Computed properties of Ti6TlInN2 (P4/mmm)

This crystal was built from Ti3InN (Pm-3m) by making a 1 + 1 superlattice of In and Tl (001) planes.

VASP relaxed the cell in r2SCAN, with PBE PAW potentials (N, Ti_sv, In_d, Tl_d), a 520 eV cutoff, Gaussian smearing of 0.1 eV. A copy was also relaxed with PBEsol (VASP) and the machine-learned potential PET-OMat-S.

Computing times, on virtual CPUs of a shared Intel Xeon server
Method | k-points | One run
r2SCAN (VASP) | 8×8×4 | not given
r2SCAN (GPAW) | 8×8×4 | 11 min on 8 CPUs
PBEsol (VASP) | 8×8×4 | not given
LAK (VASP) | 8×8×4 | not given
r2SCAN-L (VASP) | 8×8×4 | not given
HSE12 (VASP) | 4×4×2 | not given
HSE06 (VASP) | 4×4×2 | not given
PET-OMat-S | n/a | under 1 s on 1 CPU
One run is the wall time to compute the 10-atom cell from scratch, at fixed geometry with those k-points, plus any analysis of its bands, orbitals and charges, which differs between methods.

The density of states is a broadened average over interpolated bands, and can be 20% or more from the value at the Fermi level itself.

The crystal is tetragonal (P4/mmm). Its primitive cell in extended XYZ format, in Å:
10
Lattice="4.233 0 0 0 4.233 0 0 0 8.2305" pbc="T T T"
N 2.117 2.117 2.048
N 2.117 2.117 6.183
Ti 0 2.117 2.086
Ti 0 2.117 6.145
Ti 2.117 0 2.086
Ti 2.117 0 6.145
Ti 2.117 2.117 0
Ti 2.117 2.117 4.115
Tl 0 0 0
In 0 0 4.115

Property | Method and value
Formation energy (eV/atom) | r2SCAN gives −0.925, PBEsol gives −0.953, PET-OMat-S gives −0.843
Volume per atom (Å³) | r2SCAN gives 14.75, PBEsol gives 14.35, PET-OMat-S gives 14.92
Bulk modulus (GPa) | PET-OMat-S gives 140
Density of states within 0.4 eV of E_F (states/eV per atom) | r2SCAN gives 1.02, PBEsol gives 1.09

It has no band gap in r2SCAN, and the states at the Fermi level are mainly Ti d.

At 0 K, PET-OMat-S finds no imaginary vibration in a supercell of 40 atoms.